Relaxed structures: SnSi4C3Ge2

In SnSi4C3Ge2, every Sn atom was replaced by Ta or Pb. Each began in the structure of SnSi4C3Ge2, and the atoms and the lattice relaxed within its symmetry.

SnSi4C3Ge2 (R3m), unstable to distortion according to a learned potential, relaxed in rev-vdW-DF2 (VASP):
{"group": "R3m", "cell": {"a": 3.154, "c": 52.168}, "sites": [["C", "3a", 0, 0, 0.1386], ["C", "3a", 0, 0, 0.4242], ["C", "3a", 0, 0, 0.8535], ["Ge", "3a", 0, 0, 0.5776], ["Ge", "3a", 0, 0, 0.9871], ["Si", "3a", 0, 0, 0.1012], ["Si", "3a", 0, 0, 0.5311], ["Si", "3a", 0, 0, 0.8162], ["Si", "3a", 0, 0, 0.9403], ["Sn", "3a", 0, 0, 0.3802]]}

SnSi4C3Ge2 (R3m), unstable to distortion according to a learned potential, relaxed in optB88-vdW (SIESTA):
{"group": "R3m", "cell": {"a": 3.195, "c": 53.048}, "sites": [["C", "3a", 0, 0, 0.1389], ["C", "3a", 0, 0, 0.4249], ["C", "3a", 0, 0, 0.8534], ["Ge", "3a", 0, 0, 0.5772], ["Ge", "3a", 0, 0, 0.9861], ["Si", "3a", 0, 0, 0.1018], ["Si", "3a", 0, 0, 0.5309], ["Si", "3a", 0, 0, 0.8164], ["Si", "3a", 0, 0, 0.9394], ["Sn", "3a", 0, 0, 0.381]]}

TaSi4C3Ge2 (R3m), unstable to distortion according to a learned potential, relaxed in rev-vdW-DF2 (VASP):
{"group": "R3m", "cell": {"a": 3.035, "c": 53.351}, "sites": [["C", "3a", 0, 0, 0.1332], ["C", "3a", 0, 0, 0.4193], ["C", "3a", 0, 0, 0.8474], ["Ge", "3a", 0, 0, 0.0045], ["Ge", "3a", 0, 0, 0.5732], ["Si", "3a", 0, 0, 0.0975], ["Si", "3a", 0, 0, 0.5261], ["Si", "3a", 0, 0, 0.8118], ["Si", "3a", 0, 0, 0.957], ["Ta", "3a", 0, 0, 0.3799]]}

TaSi4C3Ge2 (R3m), unstable to distortion according to a learned potential, relaxed in optB88-vdW (SIESTA):
{"group": "R3m", "cell": {"a": 3.068, "c": 54.312}, "sites": [["C", "3a", 0, 0, 0.133], ["C", "3a", 0, 0, 0.4194], ["C", "3a", 0, 0, 0.8467], ["Ge", "3a", 0, 0, 0.0056], ["Ge", "3a", 0, 0, 0.5722], ["Si", "3a", 0, 0, 0.0976], ["Si", "3a", 0, 0, 0.5254], ["Si", "3a", 0, 0, 0.8115], ["Si", "3a", 0, 0, 0.9581], ["Ta", "3a", 0, 0, 0.3807]]}

PbSi4C3Ge2 (R3m), unstable to distortion according to a learned potential, relaxed in rev-vdW-DF2 (VASP):
{"group": "R3m", "cell": {"a": 3.171, "c": 52.778}, "sites": [["C", "3a", 0, 0, 0.1464], ["C", "3a", 0, 0, 0.5741], ["C", "3a", 0, 0, 0.8606], ["Ge", "3a", 0, 0, 0.0149], ["Ge", "3a", 0, 0, 0.423], ["Pb", "3a", 0, 0, 0.6199], ["Si", "3a", 0, 0, 0.0609], ["Si", "3a", 0, 0, 0.1833], ["Si", "3a", 0, 0, 0.4691], ["Si", "3a", 0, 0, 0.8977]]}

PbSi4C3Ge2 (R3m), unstable to distortion according to a learned potential, relaxed in optB88-vdW (SIESTA):
{"group": "R3m", "cell": {"a": 3.21, "c": 53.612}, "sites": [["C", "3a", 0, 0, 0.1464], ["C", "3a", 0, 0, 0.5736], ["C", "3a", 0, 0, 0.8604], ["Ge", "3a", 0, 0, 0.0155], ["Ge", "3a", 0, 0, 0.4233], ["Pb", "3a", 0, 0, 0.6194], ["Si", "3a", 0, 0, 0.0616], ["Si", "3a", 0, 0, 0.1832], ["Si", "3a", 0, 0, 0.4692], ["Si", "3a", 0, 0, 0.8973]]}
